Computed properties of LiGaSnSe4 (I-4)

LiGaSnSe4 was built from CuGaSnSe4 (I-4) by replacing Cu by Li.

How was it computed?
HSE06: hybrid DFT (VASP), gave the structure
G0W0@HSE06: many-body GW (VASP), at the HSE06 geometry
r2SCAN: meta-GGA DFT (VASP), relaxed for itself

Computing times, on virtual CPUs of a shared AMD EPYC server
Method | k-points | One run
HSE06 (VASP) | 3×3×3 | 4.1 min on 8 CPUs
r2SCAN (VASP) | 6×6×6 | 3 min on 8 CPUs
LAK (VASP) | 6×6×6 | 14 min on 2 CPUs
MGGAC (VASP) | 6×6×6 | 6.8 min on 2 CPUs
HSE03 (VASP) | 3×3×3 | 2.9 min on 8 CPUs
G0W0@HSE06 (VASP) | 3×3×3 | 49 min on 16 CPUs
evGW0@PBEsol (VASP) | 3×3×3 | 25 min on 16 CPUs
One run is the wall time to compute the 7-atom cell from scratch, at fixed geometry with those k-points, plus any analysis of its bands, orbitals and charges, which differs between methods. Semilocal runs correct the energies, forces and stresses of HSE06 (VASP) and HSE03 (VASP) for a coarse k-mesh, and a single run's time leaves them out.

The G0W0@HSE06 gap is rough, as its basis and k-mesh aren't fully converged. The HSE06 k-mesh is coarse, which can put its gap about 0.05 eV off.

Where are the atoms?
Tetragonal, I-4 (No. 82), with a = 5.907 Å, c = 10.795 Å
Li 2a (0, 0, 0)
Ga 2b (0, 0, 1/2)
Se 8g (0.253, 0.271, 0.1271)
Sn 2d (1/2, 0, 1/4)

Li has 4 Se at 2.58 Å; Ga has 4 Se at 2.42 Å; Sn has 4 Se at 2.54 Å.

What is known of its stability?
At 0 K, the machine-learned potential MACE-MPA-0 finds no imaginary vibration in a supercell of 56 atoms.

What does the calculation predict?
Property | Method and value
Band gap (eV) | HSE06 gives 2.47, G0W0@HSE06 gives 3.07, r2SCAN gives 1.87
Formation energy (eV/atom) | HSE06 gives −0.760, r2SCAN gives −0.777
Volume per atom (Å³) | HSE06 gives 26.90, r2SCAN gives 26.68
Harmonic-mean electron mass (m_e) | HSE06 gives 0.264, r2SCAN gives 0.268
Harmonic-mean hole mass (m_e) | HSE06 gives 0.50, r2SCAN gives 0.48

In HSE06 the gap is direct; the valence edge is mainly Se p; the conduction edge is mainly Se p, Sn s and Se s. The self-consistent evGW0@PBEsol in the program VASP gives a band gap of 2.73 eV.